Crystal record: Sr2V3O9 (Cc)

The starting structure is Materials Project mp-1218556.

Method
VASP relaxed the atoms and the lattice in PBE+U, with PBE PAW potentials (O, V_pv, Sr_sv), a 520 eV cutoff, Gaussian smearing of 0.05 eV, U = 3.25 eV on V d and 4×4×4 k-points along the computed cell's own vectors. r2SCAN was run once at that geometry, with no U, from the same starting spins. The spins are collinear and spin–orbit coupling is left out, so no moment has an orbital part. An atom's moment is the part within a sphere round it, so the atoms' moments needn't add up to the cell's. In a test, such moments on V to Ni lay typically 0.2 to 0.4 μB from measured ordered moments. In a test, a search of spin orders like the one below ended with antiparallel spins for three in four known antiferromagnets, and with parallel ones for seven in eight ferromagnets.

Computing times, on virtual CPUs of a shared Intel Xeon server
Method | k-points | Work | Runs | Total CPU time
PBE+U (VASP) | 4×4×4 | 1 cell of 28 atoms, relaxed | 3 | 4.5 h
r2SCAN (VASP) | 4×4×4 | 1 cell of 28 atoms, fixed geometry | 1 | 3.6 h
A total includes any relaxation, mostly from another method's geometry, and further runs for band edges, spin states, other properties or references, whose cells and meshes can differ.

The PBE+U formation energy is against the pure elements, each relaxed by the same method but with no U on V. It includes the fitted corrections of Wang et al. (2021) that the Materials Project uses: −0.687 eV for each O and −1.700 eV for each V. In a test on known compounds, such values lay typically 0.05 eV per atom from measured enthalpies, and over 0.18 in one case of ten. It doesn't show whether the crystal is stable against other compounds.

Results
Property | Method and value
Net spin moment of the 28-atom cell | PBE+U gives 2.00 μB, r2SCAN gives 1.98 μB
Formation energy | PBE+U gives −2.819 eV/atom
Volume | PBE+U gives 13.85 Å³ per atom

In PBE+U the state given has parallel spins, and a gap at the computed k-points. Its spins started with sizes of 3 μB on V. The crystal was first relaxed from a start with parallel spins, and one other pattern of signs was then tried at that geometry. The first state is the one given. The other had antiparallel spins that cancel, and lay within 1 meV per atom of V of it, above or below. So small a difference leaves the true order open. The relaxation kept the symmetry of the atoms and their starting spins. Any distortions of under 0.02 Å were then averaged out.

Structure
The crystal is monoclinic (Cc). Its 28-atom cell in POSCAR format:
Sr2V3O9
1.0
3.831 -8.2486 -0.0101
3.831 8.2486 -0.0101
-3.5323 0 6.1455
O V Sr
18 6 4
Direct
0.1469 0.1839 0.7213
0.8195 0.8541 0.7784
0.8541 0.8195 0.2784
0.1839 0.1469 0.2213
0.2866 0.4821 0.5234
0.5196 0.7134 0.9741
0.7134 0.5196 0.4741
0.4821 0.2866 0.0234
0.4401 0.8914 0.7214
0.1096 0.557 0.7815
0.557 0.1096 0.2815
0.8914 0.4401 0.2214
0.7151 0.287 0.7455
0.287 0.7151 0.2455
0.7195 0.9984 0.5125
0.0034 0.2797 0.9925
0.2797 0.0034 0.4925
0.9984 0.7195 0.0125
0.9225 0.0799 0.7513
0.0799 0.9225 0.2513
0.3403 0.6597 0.7496
0.6597 0.3403 0.2496
0.5229 0.0317 0.5276
0.0317 0.5229 0.0276
0.1247 0.8743 0.7515
0.8743 0.1247 0.2515
0.5524 0.4532 0.7531
0.4532 0.5524 0.2531

Spin moments in μB, in the same order of atoms:
PBE+U: 0.00 0.00 0.00 0.00 0.00 0.00 0.00 0.00 0.00 0.00 0.00 0.00 −0.09 −0.09 0.00 0.00 0.00 0.00 0.02 0.02 0.02 0.02 1.03 1.03 0.00 0.00 0.00 0.00
r2SCAN: 0.00 0.00 0.00 0.00 0.00 0.00 0.00 0.00 0.00 0.00 0.00 0.00 −0.12 −0.12 0.00 0.00 0.00 0.00 0.03 0.03 0.04 0.04 1.00 1.00 0.00 0.00 0.00 0.00